Relaxed structures: MgZnO2

In MgZnO2, every Mg atom was replaced by Ca or Cd. Each began in the structure of MgZnO2, and the atoms and the lattice relaxed within its symmetry.

CaZnO2 (R3m), relaxed in r2SCAN:
{"group": "R3m", "cell": {"a": 3.451, "c": 16.912}, "sites": [["Ca", "3a", 0, 0, 0.9991], ["O", "3a", 0, 0, 0.1331], ["O", "3a", 0, 0, 0.6161], ["Zn", "3a", 0, 0, 0.5017]]}

CdZnO2 (R3m), relaxed in r2SCAN:
{"group": "R3m", "cell": {"a": 3.363, "c": 17.013}, "sites": [["Cd", "3a", 0, 0, 0.9968], ["O", "3a", 0, 0, 0.3858], ["O", "3a", 0, 0, 0.868], ["Zn", "3a", 0, 0, 0.4995]]}

CdZnO2 (R3m), held on the lattice of MgZnO2, relaxed in r2SCAN:
{"group": "R3m", "cell": {"a": 3.228, "c": 15.707}, "sites": [["Cd", "3a", 0, 0, 0.0035], ["O", "3a", 0, 0, 0.1362], ["O", "3a", 0, 0, 0.6141], ["Zn", "3a", 0, 0, 0.4962]]}
